Relaxed structures: Li2CuSn

The amount of Ni in Li2CuSn was varied, by putting it in place of one Cu atom in cells of 32 and 16 atoms. In each cell the atoms and the lattice relaxed.

Li2CuSn (F-43m), relaxed in r2SCAN (VASP):
{"group": "F-43m", "cell": {"a": 6.251}, "sites": [["Cu", "4d", 0.25, 0.25, 0.75], ["Li", "4b", 0, 0, 0.5], ["Li", "4c", 0.25, 0.25, 0.25], ["Sn", "4a", 0, 0, 0]]}

Li2CuSn (F-43m), relaxed in WC (GPAW):
{"group": "F-43m", "cell": {"a": 6.241}, "sites": [["Cu", "4d", 0.25, 0.25, 0.75], ["Li", "4b", 0, 0, 0.5], ["Li", "4c", 0.25, 0.25, 0.25], ["Sn", "4a", 0, 0, 0]]}

Ni substituting for Cu in Li2CuSn (F-43m), 12.5% Ni, relaxed in r2SCAN (VASP):
{"group": "F-43m", "cell": {"a": 12.471}, "sites": [["Cu", "4b", 0, 0, 0.5], ["Cu", "24g", 0.0002, 0.25, 0.25], ["Li", "4c", 0.25, 0.25, 0.25], ["Li", "4d", 0.25, 0.25, 0.75], ["Li", "16e", 0.1246, 0.1246, 0.8754], ["Li", "16e", 0.1248, 0.1248, 0.3752], ["Li", "24f", 0, 0, 0.2503], ["Ni", "4a", 0, 0, 0], ["Sn", "16e", 0.1223, 0.1223, 0.1223], ["Sn", "16e", 0.125, 0.125, 0.625]]}

Ni substituting for Cu in Li2CuSn (F-43m), 12.5% Ni, relaxed in PBEsol (VASP):
{"group": "F-43m", "cell": {"a": 12.396}, "sites": [["Cu", "4c", 0.25, 0.25, 0.25], ["Cu", "24f", 0, 0, 0.2497], ["Li", "4a", 0, 0, 0], ["Li", "4b", 0, 0, 0.5], ["Li", "16e", 0.1251, 0.1251, 0.1251], ["Li", "16e", 0.1255, 0.1255, 0.6255], ["Li", "24g", 0.0003, 0.25, 0.25], ["Ni", "4d", 0.25, 0.25, 0.75], ["Sn", "16e", 0.125, 0.125, 0.375], ["Sn", "16e", 0.1277, 0.1277, 0.8723]]}

Ni substituting for Cu in Li2CuSn (F-43m), 12.5% Ni, relaxed in LDA (SIESTA):
{"group": "F-43m", "cell": {"a": 12.224}, "sites": [["Cu", "4b", 0, 0, 0.5], ["Cu", "24g", 0.0004, 0.25, 0.25], ["Li", "4c", 0.25, 0.25, 0.25], ["Li", "4d", 0.25, 0.25, 0.75], ["Li", "16e", 0.125, 0.125, 0.375], ["Li", "16e", 0.125, 0.125, 0.875], ["Li", "24f", 0, 0, 0.2504], ["Ni", "4a", 0, 0, 0], ["Sn", "16e", 0.1225, 0.1225, 0.1225], ["Sn", "16e", 0.125, 0.125, 0.625]]}

Ni substituting for Cu in Li2CuSn (F-43m), 25% Ni, relaxed in r2SCAN (VASP) (doubtful):
{"group": "P-43m", "cell": {"a": 6.218}, "sites": [["Cu", "3c", 0, 0.5, 0.5], ["Li", "1b", 0.5, 0.5, 0.5], ["Li", "3d", 0, 0, 0.5], ["Li", "4e", 0.2516, 0.2516, 0.7484], ["Ni", "1a", 0, 0, 0], ["Sn", "4e", 0.2447, 0.2447, 0.2447]]}

Ni substituting for Cu in Li2CuSn (F-43m), 25% Ni, relaxed in PBEsol (VASP):
{"group": "P-43m", "cell": {"a": 6.184}, "sites": [["Cu", "3c", 0, 0.5, 0.5], ["Li", "1b", 0.5, 0.5, 0.5], ["Li", "3d", 0, 0, 0.5], ["Li", "4e", 0.249, 0.249, 0.751], ["Ni", "1a", 0, 0, 0], ["Sn", "4e", 0.2449, 0.2449, 0.2449]]}

Ni substituting for Cu in Li2CuSn (F-43m), 25% Ni, relaxed in WC (GPAW):
{"group": "P-43m", "cell": {"a": 6.212}, "sites": [["Cu", "3c", 0, 0.5, 0.5], ["Li", "1b", 0.5, 0.5, 0.5], ["Li", "3d", 0, 0, 0.5], ["Li", "4e", 0.249, 0.249, 0.751], ["Ni", "1a", 0, 0, 0], ["Sn", "4e", 0.2447, 0.2447, 0.2447]]}

Ni substituting for Cu in Li2CuSn (F-43m), 25% Ni, relaxed in LDA (SIESTA):
{"group": "P-43m", "cell": {"a": 6.099}, "sites": [["Cu", "3c", 0, 0.5, 0.5], ["Li", "1b", 0.5, 0.5, 0.5], ["Li", "3d", 0, 0, 0.5], ["Li", "4e", 0.2502, 0.2502, 0.7498], ["Ni", "1a", 0, 0, 0], ["Sn", "4e", 0.2453, 0.2453, 0.2453]]}
